Relaxed structures: VB2

Hydrostatic pressure was applied to VB2. The atoms and the lattice relaxed at each pressure.

VB2 (P6/mmm), relaxed in LDA (SIESTA):
{"group": "P6/mmm", "cell": {"a": 2.971, "c": 2.969}, "sites": [["B", "2d", "1/3", "2/3", 0.5], ["V", "1a", 0, 0, 0]]}

VB2 (P6/mmm), at 5 GPa, relaxed in PBEsol (Quantum ESPRESSO):
{"group": "P6/mmm", "cell": {"a": 2.967, "c": 2.966}, "sites": [["B", "2d", "1/3", "2/3", 0.5], ["V", "1a", 0, 0, 0]]}

VB2 (P6/mmm), at 5 GPa, relaxed in r2SCAN (VASP):
{"group": "P6/mmm", "cell": {"a": 2.973, "c": 2.994}, "sites": [["B", "2d", "1/3", "2/3", 0.5], ["V", "1a", 0, 0, 0]]}

VB2 (P6/mmm), at 10 GPa, relaxed in PBEsol (Quantum ESPRESSO):
{"group": "P6/mmm", "cell": {"a": 2.954, "c": 2.947}, "sites": [["B", "2d", "1/3", "2/3", 0.5], ["V", "1a", 0, 0, 0]]}

VB2 (P6/mmm), at 10 GPa, relaxed in r2SCAN (VASP):
{"group": "P6/mmm", "cell": {"a": 2.96, "c": 2.975}, "sites": [["B", "2d", "1/3", "2/3", 0.5], ["V", "1a", 0, 0, 0]]}

VB2 (P6/mmm), at 15 GPa, relaxed in PBEsol (Quantum ESPRESSO):
{"group": "P6/mmm", "cell": {"a": 2.942, "c": 2.929}, "sites": [["B", "2d", "1/3", "2/3", 0.5], ["V", "1a", 0, 0, 0]]}

VB2 (P6/mmm), at 15 GPa, relaxed in PBE (VASP):
{"group": "P6/mmm", "cell": {"a": 2.955, "c": 2.965}, "sites": [["B", "2d", "1/3", "2/3", 0.5], ["V", "1a", 0, 0, 0]]}

VB2 (P6/mmm), at 15 GPa, relaxed in r2SCAN (VASP):
{"group": "P6/mmm", "cell": {"a": 2.948, "c": 2.955}, "sites": [["B", "2d", "1/3", "2/3", 0.5], ["V", "1a", 0, 0, 0]]}
